Relaxed structures: V5Pb

In V5Pb, every V atom was replaced by Ti, Cr, Nb or W. Each began in the structure of V5Pb, and the atoms and the lattice relaxed within its symmetry.

V5Pb (Cmmm), relaxed in PBEsol (our DFT code):
{"group": "Cmmm", "cell": {"a": 4.384, "b": 12.47, "c": 3.189}, "sites": [["Pb", "2c", 0, 0.5, 0.5], ["V", "2a", 0, 0, 0], ["V", "4i", 0, 0.3144, 0], ["V", "4j", 0, 0.164, 0.5]]}

V5Pb (Cmmm), relaxed in BEEF-vdW (VASP):
{"group": "Cmmm", "cell": {"a": 4.445, "b": 12.665, "c": 3.237}, "sites": [["Pb", "2c", 0, 0.5, 0.5], ["V", "2a", 0, 0, 0], ["V", "4i", 0, 0.3141, 0], ["V", "4j", 0, 0.1641, 0.5]]}

Ti5Pb (Cmmm), relaxed in PBEsol (our DFT code):
{"group": "Cmmm", "cell": {"a": 4.051, "b": 13.05, "c": 4.009}, "sites": [["Pb", "2c", 0, 0.5, 0.5], ["Ti", "2a", 0, 0, 0], ["Ti", "4i", 0, 0.3266, 0], ["Ti", "4j", 0, 0.1746, 0.5]]}

Ti5Pb (Cmmm), relaxed in BEEF-vdW (VASP):
{"group": "Cmmm", "cell": {"a": 4.112, "b": 13.231, "c": 4.07}, "sites": [["Pb", "2c", 0, 0.5, 0.5], ["Ti", "2a", 0, 0, 0], ["Ti", "4i", 0, 0.3259, 0], ["Ti", "4j", 0, 0.1754, 0.5]]}

Cr5Pb (Cmmm), spin-polarized, relaxed in BEEF-vdW (VASP) (doubtful):
{"group": "Cmmm", "cell": {"a": 4.378, "b": 12.96, "c": 3.101}, "sites": [["Cr", "2a", 0, 0, 0], ["Cr", "4i", 0, 0.3187, 0], ["Cr", "4j", 0, 0.17, 0.5], ["Pb", "2c", 0, 0.5, 0.5]]}

Cr5Pb (Cmmm), spin-polarized, relaxed in r2SCAN (our DFT code) (doubtful):
{"group": "Cmmm", "cell": {"a": 4.379, "b": 13.099, "c": 3.411}, "sites": [["Cr", "2a", 0, 0, 0], ["Cr", "4i", 0, 0.324, 0], ["Cr", "4j", 0, 0.1692, 0.5], ["Pb", "2c", 0, 0.5, 0.5]]}

W5Pb (Cmmm), relaxed in PBEsol (our DFT code):
{"group": "Cmmm", "cell": {"a": 4.502, "b": 13.685, "c": 3.247}, "sites": [["Pb", "2c", 0, 0.5, 0.5], ["W", "2a", 0, 0, 0], ["W", "4i", 0, 0.3254, 0], ["W", "4j", 0, 0.1682, 0.5]]}

W5Pb (Cmmm), relaxed in BEEF-vdW (VASP):
{"group": "Cmmm", "cell": {"a": 4.566, "b": 13.859, "c": 3.281}, "sites": [["Pb", "2c", 0, 0.5, 0.5], ["W", "2a", 0, 0, 0], ["W", "4i", 0, 0.3247, 0], ["W", "4j", 0, 0.1682, 0.5]]}

W5Pb (Cmmm), relaxed in r2SCAN (our DFT code):
{"group": "Cmmm", "cell": {"a": 4.524, "b": 13.713, "c": 3.268}, "sites": [["Pb", "2c", 0, 0.5, 0.5], ["W", "2a", 0, 0, 0], ["W", "4i", 0, 0.3252, 0], ["W", "4j", 0, 0.1677, 0.5]]}

W5Pb (Cmmm), relaxed in HSE06 (our DFT code):
{"group": "Cmmm", "cell": {"a": 4.511, "b": 13.653, "c": 3.262}, "sites": [["Pb", "2c", 0, 0.5, 0.5], ["W", "2a", 0, 0, 0], ["W", "4i", 0, 0.3255, 0], ["W", "4j", 0, 0.1676, 0.5]]}

Cr5Pb (Cmmm), held on the lattice of V5Pb, spin-polarized, relaxed in PBEsol (our DFT code) (doubtful):
{"group": "Cmmm", "cell": {"a": 4.383, "b": 12.469, "c": 3.189}, "sites": [["Cr", "2a", 0, 0, 0], ["Cr", "4i", 0, 0.3179, 0], ["Cr", "4j", 0, 0.1705, 0.5], ["Pb", "2c", 0, 0.5, 0.5]]}

Cr5Pb (Cmmm), held on the lattice of V5Pb, spin-polarized, relaxed in BEEF-vdW (VASP) (doubtful):
{"group": "Cmmm", "cell": {"a": 4.445, "b": 12.665, "c": 3.237}, "sites": [["Cr", "2a", 0, 0, 0], ["Cr", "4i", 0, 0.3189, 0], ["Cr", "4j", 0, 0.1694, 0.5], ["Pb", "2c", 0, 0.5, 0.5]]}

Cr5Pb (Cmmm), held on the lattice of V5Pb, spin-polarized, relaxed in r2SCAN (our DFT code) (doubtful):
{"group": "Cmmm", "cell": {"a": 4.405, "b": 12.516, "c": 3.23}, "sites": [["Cr", "2a", 0, 0, 0], ["Cr", "4i", 0, 0.3221, 0], ["Cr", "4j", 0, 0.1676, 0.5], ["Pb", "2c", 0, 0.5, 0.5]]}
